Relaxed structures: Au3Zn2Al

In Au3Zn2Al, every Au atom was replaced by Cu, Ag or Cd. Each began in the structure of Au3Zn2Al, and the atoms and the lattice relaxed within its symmetry.

Au3Zn2Al (Cmmm), relaxed in SG4 (VASP):
{"group": "Cmmm", "cell": {"a": 4.458, "b": 13.386, "c": 3.107}, "sites": [["Al", "2c", 0, 0.5, 0.5], ["Au", "2a", 0, 0, 0], ["Au", "4i", 0, 0.3374, 0], ["Zn", "4j", 0, 0.1702, 0.5]]}

Au3Zn2Al (Cmmm), relaxed in r2SCAN+D3(BJ)-ATM+SOC (our DFT code):
{"group": "Cmmm", "cell": {"a": 4.469, "b": 13.417, "c": 3.101}, "sites": [["Al", "2c", 0, 0.5, 0.5], ["Au", "2a", 0, 0, 0], ["Au", "4i", 0, 0.3378, 0], ["Zn", "4j", 0, 0.1706, 0.5]]}

Au3Zn2Al (Cmmm), relaxed in HSE03 (our DFT code):
{"group": "Cmmm", "cell": {"a": 4.431, "b": 13.354, "c": 3.242}, "sites": [["Al", "2c", 0, 0.5, 0.5], ["Au", "2a", 0, 0, 0], ["Au", "4i", 0, 0.339, 0], ["Zn", "4j", 0, 0.1707, 0.5]]}

Cu3Zn2Al (Cmmm), relaxed in PBEsol (our DFT code) (doubtful: two programs disagree under PBEsol):
{"group": "Cmmm", "cell": {"a": 4.136, "b": 12.398, "c": 2.917}, "sites": [["Al", "2c", 0, 0.5, 0.5], ["Cu", "2a", 0, 0, 0], ["Cu", "4i", 0, 0.3336, 0], ["Zn", "4j", 0, 0.1673, 0.5]]}

Cu3Zn2Al (Cmmm), relaxed in SG4 (VASP):
{"group": "Cmmm", "cell": {"a": 4.144, "b": 12.422, "c": 2.922}, "sites": [["Al", "2c", 0, 0.5, 0.5], ["Cu", "2a", 0, 0, 0], ["Cu", "4i", 0, 0.3337, 0], ["Zn", "4j", 0, 0.1674, 0.5]]}

Cu3Zn2Al (Cmmm), relaxed in r2SCAN+D3(BJ)-ATM+SOC (our DFT code):
{"group": "Cmmm", "cell": {"a": 4.131, "b": 12.384, "c": 2.913}, "sites": [["Al", "2c", 0, 0.5, 0.5], ["Cu", "2a", 0, 0, 0], ["Cu", "4i", 0, 0.3336, 0], ["Zn", "4j", 0, 0.1672, 0.5]]}

Cu3Zn2Al (Cmmm), relaxed in HSE06 (our DFT code):
{"group": "Cmmm", "cell": {"a": 4.134, "b": 12.458, "c": 3.04}, "sites": [["Al", "2c", 0, 0.5, 0.5], ["Cu", "2a", 0, 0, 0], ["Cu", "4i", 0, 0.3349, 0], ["Zn", "4j", 0, 0.1674, 0.5]]}

Cu3Zn2Al (Cmmm), relaxed in HSE03 (our DFT code):
{"group": "Cmmm", "cell": {"a": 4.138, "b": 12.467, "c": 3.043}, "sites": [["Al", "2c", 0, 0.5, 0.5], ["Cu", "2a", 0, 0, 0], ["Cu", "4i", 0, 0.3349, 0], ["Zn", "4j", 0, 0.1674, 0.5]]}

Ag3Zn2Al (Cmmm), relaxed in PBEsol (our DFT code) (doubtful: two programs disagree under PBEsol):
{"group": "Cmmm", "cell": {"a": 4.451, "b": 13.35, "c": 3.101}, "sites": [["Ag", "2a", 0, 0, 0], ["Ag", "4i", 0, 0.3333, 0], ["Al", "2c", 0, 0.5, 0.5], ["Zn", "4j", 0, 0.1676, 0.5]]}

Ag3Zn2Al (Cmmm), relaxed in SG4 (VASP):
{"group": "Cmmm", "cell": {"a": 4.453, "b": 13.357, "c": 3.102}, "sites": [["Ag", "2a", 0, 0, 0], ["Ag", "4i", 0, 0.3334, 0], ["Al", "2c", 0, 0.5, 0.5], ["Zn", "4j", 0, 0.1677, 0.5]]}

Ag3Zn2Al (Cmmm), relaxed in r2SCAN+D3(BJ)-ATM+SOC (our DFT code):
{"group": "Cmmm", "cell": {"a": 4.464, "b": 13.383, "c": 3.105}, "sites": [["Ag", "2a", 0, 0, 0], ["Ag", "4i", 0, 0.333, 0], ["Al", "2c", 0, 0.5, 0.5], ["Zn", "4j", 0, 0.1673, 0.5]]}

Ag3Zn2Al (Cmmm), relaxed in HSE06 (our DFT code):
{"group": "Cmmm", "cell": {"a": 4.426, "b": 13.354, "c": 3.26}, "sites": [["Ag", "2a", 0, 0, 0], ["Ag", "4i", 0, 0.3339, 0], ["Al", "2c", 0, 0.5, 0.5], ["Zn", "4j", 0, 0.1671, 0.5]]}

Ag3Zn2Al (Cmmm), relaxed in HSE03 (our DFT code):
{"group": "Cmmm", "cell": {"a": 4.432, "b": 13.367, "c": 3.263}, "sites": [["Ag", "2a", 0, 0, 0], ["Ag", "4i", 0, 0.3339, 0], ["Al", "2c", 0, 0.5, 0.5], ["Zn", "4j", 0, 0.1671, 0.5]]}

Cd3Zn2Al (Cmmm), unstable to distortion according to a learned potential, relaxed in PBEsol (our DFT code) (doubtful: two programs disagree under PBEsol):
{"group": "Cmmm", "cell": {"a": 5.272, "b": 15.595, "c": 2.729}, "sites": [["Al", "2c", 0, 0.5, 0.5], ["Cd", "2a", 0, 0, 0], ["Cd", "4i", 0, 0.327, 0], ["Zn", "4j", 0, 0.1633, 0.5]]}

Cd3Zn2Al (Cmmm), unstable to distortion according to a learned potential, relaxed in SG4 (VASP):
{"group": "Cmmm", "cell": {"a": 5.257, "b": 15.587, "c": 2.744}, "sites": [["Al", "2c", 0, 0.5, 0.5], ["Cd", "2a", 0, 0, 0], ["Cd", "4i", 0, 0.3272, 0], ["Zn", "4j", 0, 0.1633, 0.5]]}

Cd3Zn2Al (Cmmm), unstable to distortion according to a learned potential, relaxed in r2SCAN+D3(BJ)-ATM+SOC (our DFT code):
{"group": "Cmmm", "cell": {"a": 5.35, "b": 15.54, "c": 2.726}, "sites": [["Al", "2c", 0, 0.5, 0.5], ["Cd", "2a", 0, 0, 0], ["Cd", "4i", 0, 0.3281, 0], ["Zn", "4j", 0, 0.1644, 0.5]]}

Cd3Zn2Al (Cmmm), unstable to distortion according to a learned potential, relaxed in HSE06 (our DFT code):
{"group": "Cmmm", "cell": {"a": 5.295, "b": 16.032, "c": 2.791}, "sites": [["Al", "2c", 0, 0.5, 0.5], ["Cd", "2a", 0, 0, 0], ["Cd", "4i", 0, 0.3297, 0], ["Zn", "4j", 0, 0.1648, 0.5]]}

Cd3Zn2Al (Cmmm), unstable to distortion according to a learned potential, relaxed in HSE03 (our DFT code):
{"group": "Cmmm", "cell": {"a": 5.301, "b": 16.064, "c": 2.794}, "sites": [["Al", "2c", 0, 0.5, 0.5], ["Cd", "2a", 0, 0, 0], ["Cd", "4i", 0, 0.33, 0], ["Zn", "4j", 0, 0.165, 0.5]]}

Cu3Zn2Al (Cmmm), held on the lattice of Au3Zn2Al, relaxed in r2SCAN (our DFT code) (doubtful: two programs disagree under PBEsol):
{"group": "Cmmm", "cell": {"a": 4.493, "b": 13.505, "c": 3.113}, "sites": [["Al", "2c", 0, 0.5, 0.5], ["Cu", "2a", 0, 0, 0], ["Cu", "4i", 0, 0.3367, 0], ["Zn", "4j", 0, 0.1686, 0.5]]}

Cu3Zn2Al (Cmmm), held on the lattice of Au3Zn2Al, relaxed in PBEsol (our DFT code) (doubtful: two programs disagree under PBEsol):
{"group": "Cmmm", "cell": {"a": 4.426, "b": 13.292, "c": 3.16}, "sites": [["Al", "2c", 0, 0.5, 0.5], ["Cu", "2a", 0, 0, 0], ["Cu", "4i", 0, 0.3359, 0], ["Zn", "4j", 0, 0.1688, 0.5]]}

Cu3Zn2Al (Cmmm), held on the lattice of Au3Zn2Al, relaxed in SG4 (VASP):
{"group": "Cmmm", "cell": {"a": 4.458, "b": 13.385, "c": 3.107}, "sites": [["Al", "2c", 0, 0.5, 0.5], ["Cu", "2a", 0, 0, 0], ["Cu", "4i", 0, 0.3357, 0], ["Zn", "4j", 0, 0.1687, 0.5]]}

Cu3Zn2Al (Cmmm), held on the lattice of Au3Zn2Al, relaxed in r2SCAN+D3(BJ)-ATM+SOC (our DFT code):
{"group": "Cmmm", "cell": {"a": 4.469, "b": 13.417, "c": 3.101}, "sites": [["Al", "2c", 0, 0.5, 0.5], ["Cu", "2a", 0, 0, 0], ["Cu", "4i", 0, 0.3362, 0], ["Zn", "4j", 0, 0.1685, 0.5]]}

Cu3Zn2Al (Cmmm), held on the lattice of Au3Zn2Al, relaxed in HSE06 (our DFT code):
{"group": "Cmmm", "cell": {"a": 4.427, "b": 13.335, "c": 3.24}, "sites": [["Al", "2c", 0, 0.5, 0.5], ["Cu", "2a", 0, 0, 0], ["Cu", "4i", 0, 0.338, 0], ["Zn", "4j", 0, 0.1675, 0.5]]}

Cu3Zn2Al (Cmmm), held on the lattice of Au3Zn2Al, relaxed in HSE03 (our DFT code):
{"group": "Cmmm", "cell": {"a": 4.432, "b": 13.355, "c": 3.242}, "sites": [["Al", "2c", 0, 0.5, 0.5], ["Cu", "2a", 0, 0, 0], ["Cu", "4i", 0, 0.3382, 0], ["Zn", "4j", 0, 0.1675, 0.5]]}
